Relaxed structures: Sc2TiSnN

In Sc2TiSnN, one Sc atom in 12 was replaced by V, In or La. All runs used one cell of 30 atoms, in which the atoms and the lattice relaxed.

Sc2TiSnN (P4/mmm), relaxed in PBEsol:
{"group": "P4/mmm", "cell": {"a": 4.441, "c": 4.1}, "sites": [["N", "1b", 0, 0, 0.5], ["Sc", "2e", 0, 0.5, 0.5], ["Sn", "1c", 0.5, 0.5, 0], ["Ti", "1a", 0, 0, 0]]}

Sc2TiSnN (P4/mmm), relaxed in HSE06:
{"group": "P4/mmm", "cell": {"a": 4.504, "c": 4.074}, "sites": [["N", "1b", 0, 0, 0.5], ["Sc", "2e", 0, 0.5, 0.5], ["Sn", "1c", 0.5, 0.5, 0], ["Ti", "1a", 0, 0, 0]]}

Sc2TiSnN (P4/mmm), relaxed in HSE12:
{"group": "P4/mmm", "cell": {"a": 4.508, "c": 4.057}, "sites": [["N", "1b", 0, 0, 0.5], ["Sc", "2e", 0, 0.5, 0.5], ["Sn", "1c", 0.5, 0.5, 0], ["Ti", "1a", 0, 0, 0]]}

V substituting for Sc in Sc2TiSnN (P4/mmm), 1 in 12, spin-polarized, relaxed in r2SCAN:
{"group": "Fmmm", "cell": {"a": 8.946, "b": 8.998, "c": 24.722}, "sites": [["N", "8g", 0.2486, 0, 0.5], ["N", "16n", 0.2494, 0, 0.1663], ["Sc", "4a", 0, 0, 0], ["Sc", "8e", 0.25, 0.25, 0], ["Sc", "8i", 0, 0, 0.1654], ["Sc", "8i", 0, 0, 0.3326], ["Sc", "16j", 0.25, 0.25, 0.166], ["Sn", "8c", 0, 0.25, 0.25], ["Sn", "16m", 0, 0.2463, 0.4176], ["Ti", "8d", 0.25, 0, 0.25], ["Ti", "16n", 0.2449, 0, 0.4176], ["V", "4b", 0, 0, 0.5]]}

V substituting for Sc in Sc2TiSnN (P4/mmm), 1 in 12, spin-polarized, relaxed in PBEsol:
{"group": "Fmmm", "cell": {"a": 8.778, "b": 8.89, "c": 24.524}, "sites": [["N", "8g", 0.2451, 0, 0.5], ["N", "16n", 0.249, 0, 0.166], ["Sc", "4a", 0, 0, 0], ["Sc", "8e", 0.25, 0.25, 0], ["Sc", "8i", 0, 0, 0.1649], ["Sc", "8i", 0, 0, 0.3319], ["Sc", "16j", 0.25, 0.25, 0.1655], ["Sn", "8c", 0, 0.25, 0.25], ["Sn", "16m", 0, 0.2456, 0.4182], ["Ti", "8d", 0.25, 0, 0.25], ["Ti", "16n", 0.2391, 0, 0.418], ["V", "4b", 0, 0, 0.5]]}

V substituting for Sc in Sc2TiSnN (P4/mmm), 1 in 12, spin-polarized, relaxed in HSE06:
{"group": "Fmmm", "cell": {"a": 8.978, "b": 9.005, "c": 24.618}, "sites": [["N", "8g", 0.2499, 0, 0], ["N", "16n", 0.2495, 0, 0.1665], ["Sc", "4a", 0, 0, 0], ["Sc", "8e", 0.25, 0.25, 0], ["Sc", "8i", 0, 0, 0.1654], ["Sc", "8i", 0, 0, 0.3327], ["Sc", "16j", 0.25, 0.25, 0.1658], ["Sn", "8c", 0, 0.25, 0.25], ["Sn", "16m", 0, 0.2462, 0.4177], ["Ti", "8d", 0.25, 0, 0.25], ["Ti", "16n", 0.2461, 0, 0.4175], ["V", "4b", 0, 0, 0.5]]}

V substituting for Sc in Sc2TiSnN (P4/mmm), 1 in 12, spin-polarized, relaxed in HSE12 (doubtful):
{"group": "Fmmm", "cell": {"a": 8.978, "b": 8.999, "c": 24.622}, "sites": [["N", "8g", 0.2492, 0, 0], ["N", "16n", 0.2496, 0, 0.1665], ["Sc", "4a", 0, 0, 0], ["Sc", "8e", 0.25, 0.25, 0], ["Sc", "8i", 0, 0, 0.1655], ["Sc", "8i", 0, 0, 0.3325], ["Sc", "16j", 0.25, 0.25, 0.1658], ["Sn", "8c", 0, 0.25, 0.25], ["Sn", "16m", 0, 0.2463, 0.4176], ["Ti", "8d", 0.25, 0, 0.25], ["Ti", "16n", 0.2463, 0, 0.4174], ["V", "4b", 0, 0, 0.5]]}

In substituting for Sc in Sc2TiSnN (P4/mmm), 1 in 12, relaxed in r2SCAN:
{"group": "Fmmm", "cell": {"a": 9.033, "b": 9.078, "c": 24.629}, "sites": [["In", "4b", 0, 0, 0.5], ["N", "8g", 0.2381, 0, 0], ["N", "16n", 0.2499, 0, 0.1665], ["Sc", "4a", 0, 0, 0], ["Sc", "8e", 0.25, 0.25, 0], ["Sc", "8i", 0, 0, 0.1677], ["Sc", "8i", 0, 0, 0.3296], ["Sc", "16j", 0.25, 0.25, 0.1656], ["Sn", "8c", 0, 0.25, 0.25], ["Sn", "16m", 0, 0.2491, 0.0838], ["Ti", "8d", 0.25, 0, 0.25], ["Ti", "16n", 0.2393, 0, 0.4165]]}

In substituting for Sc in Sc2TiSnN (P4/mmm), 1 in 12, relaxed in PBEsol:
{"group": "Fmmm", "cell": {"a": 8.925, "b": 8.959, "c": 24.558}, "sites": [["In", "4b", 0, 0, 0.5], ["N", "8g", 0.2387, 0, 0], ["N", "16n", 0.25, 0, 0.3334], ["Sc", "4a", 0, 0, 0], ["Sc", "8e", 0.25, 0.25, 0], ["Sc", "8i", 0, 0, 0.1681], ["Sc", "8i", 0, 0, 0.3302], ["Sc", "16j", 0.25, 0.25, 0.166], ["Sn", "8c", 0, 0.25, 0.25], ["Sn", "16m", 0, 0.2482, 0.084], ["Ti", "8d", 0.25, 0, 0.25], ["Ti", "16n", 0.24, 0, 0.4164]]}

In substituting for Sc in Sc2TiSnN (P4/mmm), 1 in 12, relaxed in HSE06:
{"group": "Fmmm", "cell": {"a": 9.069, "b": 9.117, "c": 24.311}, "sites": [["In", "4b", 0, 0, 0.5], ["N", "8g", 0.2388, 0, 0], ["N", "16n", 0.2497, 0, 0.3336], ["Sc", "4a", 0, 0, 0], ["Sc", "8e", 0.25, 0.25, 0], ["Sc", "8i", 0, 0, 0.1677], ["Sc", "8i", 0, 0, 0.3307], ["Sc", "16j", 0.25, 0.25, 0.1652], ["Sn", "8c", 0, 0.25, 0.25], ["Sn", "16m", 0, 0.2473, 0.0836], ["Ti", "8d", 0.25, 0, 0.25], ["Ti", "16n", 0.2425, 0, 0.4166]]}

La substituting for Sc in Sc2TiSnN (P4/mmm), 1 in 12, relaxed in r2SCAN:
{"group": "Fmmm", "cell": {"a": 9.073, "b": 9.209, "c": 24.696}, "sites": [["La", "4a", 0, 0, 0], ["N", "8h", 0, 0.2307, 0.5], ["N", "16m", 0, 0.2486, 0.1673], ["Sc", "4b", 0, 0, 0.5], ["Sc", "8e", 0.25, 0.25, 0], ["Sc", "8i", 0, 0, 0.1666], ["Sc", "8i", 0, 0, 0.3308], ["Sc", "16j", 0.25, 0.25, 0.1676], ["Sn", "8d", 0.25, 0, 0.25], ["Sn", "16n", 0.24, 0, 0.4137], ["Ti", "8c", 0, 0.25, 0.25], ["Ti", "16m", 0, 0.2398, 0.4155]]}

La substituting for Sc in Sc2TiSnN (P4/mmm), 1 in 12, relaxed in PBEsol:
{"group": "Fmmm", "cell": {"a": 8.952, "b": 9.095, "c": 24.611}, "sites": [["La", "4a", 0, 0, 0], ["N", "8h", 0, 0.2313, 0.5], ["N", "16m", 0, 0.2489, 0.1672], ["Sc", "4b", 0, 0, 0.5], ["Sc", "8e", 0.25, 0.25, 0], ["Sc", "8i", 0, 0, 0.1666], ["Sc", "8i", 0, 0, 0.3311], ["Sc", "16j", 0.25, 0.25, 0.1676], ["Sn", "8d", 0.25, 0, 0.25], ["Sn", "16n", 0.2402, 0, 0.4138], ["Ti", "8c", 0, 0.25, 0.25], ["Ti", "16m", 0, 0.2419, 0.4156]]}

La substituting for Sc in Sc2TiSnN (P4/mmm), 1 in 12, relaxed in HSE06:
{"group": "Fmmm", "cell": {"a": 9.108, "b": 9.218, "c": 24.429}, "sites": [["La", "4a", 0, 0, 0], ["N", "8h", 0, 0.2298, 0.5], ["N", "16m", 0, 0.2488, 0.1672], ["Sc", "4b", 0, 0, 0.5], ["Sc", "8e", 0.25, 0.25, 0], ["Sc", "8i", 0, 0, 0.1663], ["Sc", "8i", 0, 0, 0.3296], ["Sc", "16j", 0.25, 0.25, 0.1671], ["Sn", "8d", 0.25, 0, 0.25], ["Sn", "16n", 0.2393, 0, 0.4138], ["Ti", "8c", 0, 0.25, 0.25], ["Ti", "16m", 0, 0.2347, 0.4156]]}
